Relaxed structures: Sr2In2O5

The amount of K in Sr2In2O5 was varied, by putting it in place of one Sr atom in cells of 36 and 18 atoms. In each cell the atoms and the lattice relaxed.

K substituting for Sr in Sr2In2O5 (Ima2), 12.5% K, spin-polarized, relaxed in r2SCAN:
36
Lattice="0.0018 6.0982 5.7753 -0.0063 -6.1143 5.7917 7.9661 3.0624 -2.8988" pbc="T T T"
O 5.781 2.585 -0.274
Sr 1.73 0.167 -0.058
Sr 6.242 0.181 0.021
O 7.657 4.588 1.347
O 3.972 -2.358 2.27
O 3.996 3.774 2.263
O 2.205 0.457 2.534
O 5.756 0.482 2.596
O 5.761 6.568 2.618
In 0.037 -0.004 2.842
In 7.953 0.001 2.837
Sr 1.736 2.873 2.897
Sr 6.293 2.895 2.876
In 3.976 -0.398 3.056
In 3.991 5.702 3.092
O 0.185 -1.577 4.233
O 7.717 -1.52 4.281
O 0.173 4.612 4.307
O 7.693 4.656 4.339
O 4.113 -0.781 5.095
O 4.016 5.404 5.185
O 2.181 2.713 5.428
O 2.18 -3.499 5.53
O 5.761 2.607 5.47
In 0.023 3.015 5.718
In 7.96 3.056 5.708
K 1.804 0.13 5.818
Sr 6.24 0.18 5.792
In 3.987 -2.658 5.958
In 3.984 3.457 5.952
O 0.25 4.549 7.16
O 7.673 4.532 7.204
O 0.176 -1.64 7.266
O 2.156 0.445 8.704
Sr 1.724 2.869 8.702
Sr 6.232 2.871 8.71

K substituting for Sr in Sr2In2O5 (Ima2), 12.5% K, spin-polarized, relaxed in PBEsol:
36
Lattice="0.0006 6.0989 5.7628 -0.006 -6.1176 5.7819 7.8937 3.0631 -2.8946" pbc="T T T"
O 5.727 2.56 -0.311
Sr 1.714 0.178 -0.058
Sr 6.185 0.187 0.035
O 7.556 4.581 1.352
O 3.936 -2.369 2.272
O 3.961 3.766 2.259
O 2.189 0.483 2.501
O 5.697 0.51 2.56
O 5.705 6.591 2.581
In 0.04 -0.005 2.841
In 7.877 0.001 2.838
Sr 1.722 2.87 2.897
Sr 6.234 2.891 2.884
In 3.94 -0.403 3.045
In 3.958 5.695 3.086
O 0.198 -1.581 4.227
O 7.626 -1.515 4.284
O 0.189 4.617 4.308
O 7.6 4.667 4.345
O 4.078 -0.773 5.088
O 3.978 5.411 5.181
O 5.702 2.583 5.425
O 2.168 2.674 5.382
O 2.163 -3.518 5.495
In 0.025 3.013 5.713
In 7.883 3.054 5.703
K 1.793 0.131 5.824
Sr 6.184 0.184 5.795
In 3.956 -2.656 5.941
In 3.945 3.46 5.94
O 0.274 4.548 7.148
O 7.578 4.522 7.204
O 0.189 -1.651 7.268
O 2.139 0.469 8.687
Sr 1.708 2.866 8.702
Sr 6.176 2.861 8.706

K substituting for Sr in Sr2In2O5 (Ima2), 25% K, spin-polarized, relaxed in r2SCAN:
18
Lattice="-0.0043 -0.0115 5.7434 0.0146 6.2038 -0.0117 -7.9239 3.0773 2.8714" pbc="T T T"
O -0.308 1.596 1.422
O -3.812 2.303 2.212
O -2.159 5.722 2.599
O -5.761 5.845 2.572
K -6.12 3.239 2.855
Sr -1.728 3.299 2.88
In -3.939 6.625 3.024
O -0.363 1.526 4.242
O -7.722 7.628 4.315
O -3.942 6.918 5.119
O -2.195 3.586 5.471
O -5.756 3.569 5.603
In -7.878 3.085 5.684
Sr -1.682 6.007 5.747
Sr -6.168 5.981 5.752
In -3.965 2.666 5.918
O -7.739 7.674 7.062
In -7.918 6.13 8.551

K substituting for Sr in Sr2In2O5 (Ima2), 25% K, spin-polarized, relaxed in PBEsol:
18
Lattice="-0.0054 -0.0125 5.772 0.0141 6.1445 -0.013 -7.8799 3.0477 2.8867" pbc="T T T"
O -0.307 1.59 1.446
O -3.788 2.3 2.222
O -5.723 5.785 2.536
O -2.15 5.651 2.569
K -6.091 3.205 2.882
Sr -1.706 3.261 2.91
In -3.911 6.565 3.042
O -0.375 1.503 4.276
O -7.676 7.54 4.35
O -3.922 6.831 5.139
O -2.189 3.563 5.461
O -5.723 3.551 5.615
In -7.838 3.047 5.724
In -0.004 3.025 5.717
Sr -6.15 5.937 5.792
Sr -1.662 5.951 5.795
In -3.941 2.637 5.952
O -7.691 7.601 7.117
